Crystal record: Ti3InAl4N8 (P3m1)

Ti3InAl4N8 was derived from TiAlN2 (P3m1; itself made from GaAlN2 by substitution) by replacing 25% of the Ti by In in an ordered pattern.

How was it computed?
We optimised the atoms and lattice with plane-wave PBEsol in VASP, keeping the symmetry. For comparison we relaxed it with the machine-learned potential PET-OMat-S and r2SCAN (VASP).

Computing times, on virtual CPUs of a shared Intel Xeon server
Method | k-points | One run
PBEsol (VASP) | 6×6×6 | not given
r2SCAN (VASP) | 6×6×6 | not given
mBEEF (VASP) | 6×6×6 | not given
HSE06 (VASP) | 4×4×4 | not given
PET-OMat-S | n/a | under 1 s on 1 CPU
PBEsol+DMFT (w2dynamics) | 6×6×6 | 8.1 min on 8 CPUs
One run is the wall time to compute the 16-atom cell from scratch, at fixed geometry with those k-points, plus any analysis of its bands, orbitals and charges, which differs between methods. DMFT's k-points and times are for primitive cells, which can have fewer atoms, and one run covers its bands and all the iterations of its loop.

The spins were started parallel, and another order may lie lower.

What does the calculation predict?
Property | PBEsol | PET-OMat-S | r2SCAN
Formation energy (eV/atom) | −1.155 | −1.093 | −1.285
Spin moment per atom (μB) | 0.16 | n/a | 0.19
Volume per atom (Å³) | 11.70 | 11.95 | 11.77
Bulk modulus (GPa) | n/a | 169 | n/a

It has no band gap in PBEsol, and the states at the Fermi level are mainly Ti d. Dynamical mean-field theory (PBEsol+DMFT in w2dynamics; U = 4.6 eV and J = 0.57 eV on Ti d; a static U of 6 eV on N p) describes the paramagnet at 600 K. Such results depend on U and J, and some true Mott insulators stay metals. The paramagnet is a Fermi liquid. It has a mass enhancement of 1.3 and no large unscreened d moment.

What is known of its stability?
At 0 K, PET-OMat-S finds no imaginary vibration in a supercell of 32 atoms. Its PBEsol energy of mixing from TiAlN2 and InAlN2 in the P3m1 structure is +39 meV/atom.

Where are the atoms?
The crystal is trigonal (P3m1). Its primitive cell in extended XYZ format, in Å:
16
Lattice="0 0 -5.32 3.1871 -5.5202 0 -3.1871 -5.5202 0" pbc="T T T"
N -1.594 -4.6 -4.932
N 0 -1.84 -4.73
N 0 -7.36 -4.73
N 1.594 -4.6 -4.73
N 3.073 -5.586 -1.913
N 1.594 -8.149 -1.913
N 1.594 -2.76 -1.896
N 0.114 -5.586 -1.913
Al 3.159 -5.536 -0.019
Al 1.594 -8.248 -0.019
Al 1.594 -2.76 -5.283
Al 0.028 -5.536 -0.019
In -1.594 -4.6 -2.766
Ti 0.024 -1.854 -2.663
Ti -0.024 -7.374 -2.663
Ti 1.594 -4.572 -2.663